Orthorhombic Mo2S2TeSe from first principles

This crystal was built from ReSTe (F-43m) by making a 1 + 1 superlattice of Te and Se (001) planes, then replacing Re by Hf, then replacing Hf by Mo.

Method
We optimised the atoms and lattice with plane-wave r2SCAN in VASP, keeping the symmetry. We then ran the hybrid HSE06 (VASP) on the result. For comparison we relaxed it with PBEsol (VASP) and the machine-learned potential PET-MAD-S 1.6.

Computing times, on virtual CPUs of a shared Intel Xeon server
Method | k-points | One run
r2SCAN (VASP) | 6×6×6 | not given
r2SCAN (GPAW) | 6×6×6 | 4.8 min on 8 CPUs
PBEsol (VASP) | 6×6×6 | not given
MS1 (VASP) | 6×6×6 | not given
HSE06 (VASP) | 6×6×6 | not given
PET-MAD-S 1.6 | n/a | under 1 s on 1 CPU
One run is the wall time to compute the 12-atom cell from scratch, at fixed geometry with those k-points, plus any analysis of its bands, orbitals and charges, which differs between methods. HSE06 (VASP) takes its exact exchange from every second k-point along each axis.

The formation energy's elemental references include the S8 molecule. HSE06 tends to make a metal's bands too wide and its moments too large, so a GGA is often nearer to measurement. The density of states is a broadened average over interpolated bands, and can be 20% or more from the value at the Fermi level itself.

Structure
The crystal is orthorhombic (Imm2). Its primitive cell in extended XYZ format, in Å:
12
Lattice="6.8687 0 0 0 7.3128 0 -3.4343 -3.6564 5.0779" pbc="T T T"
S 0 1.797 1.279
S 1.539 3.656 3.728
S 0 5.516 1.279
S -1.539 3.656 3.728
Se 3.434 5.575 1.419
Se 3.434 1.738 1.419
Te -1.713 0 3.806
Te 1.713 0 3.806
Mo 3.434 2.296 4.033
Mo 1.478 0 0.969
Mo 3.434 -2.296 4.033
Mo 5.39 0 0.969

Properties
Property | r2SCAN | HSE06 | PBEsol | PET-MAD-S 1.6
Formation energy (eV/atom) | −0.654 | n/a | −0.629 | −0.691
Volume per atom (Å³) | 21.25 | n/a | 20.35 | 20.93
Bulk modulus (GPa) | n/a | n/a | n/a | 58
Density of states within 0.4 eV of E_F (states/eV per atom) | 0.56 | 0.39 | 0.59 | n/a

It has no band gap in r2SCAN, and the states at the Fermi level are mainly Mo d. It has none in HSE06 either.

Stability
At 0 K, PET-MAD-S 1.6 finds no imaginary vibration in a supercell of 24 atoms.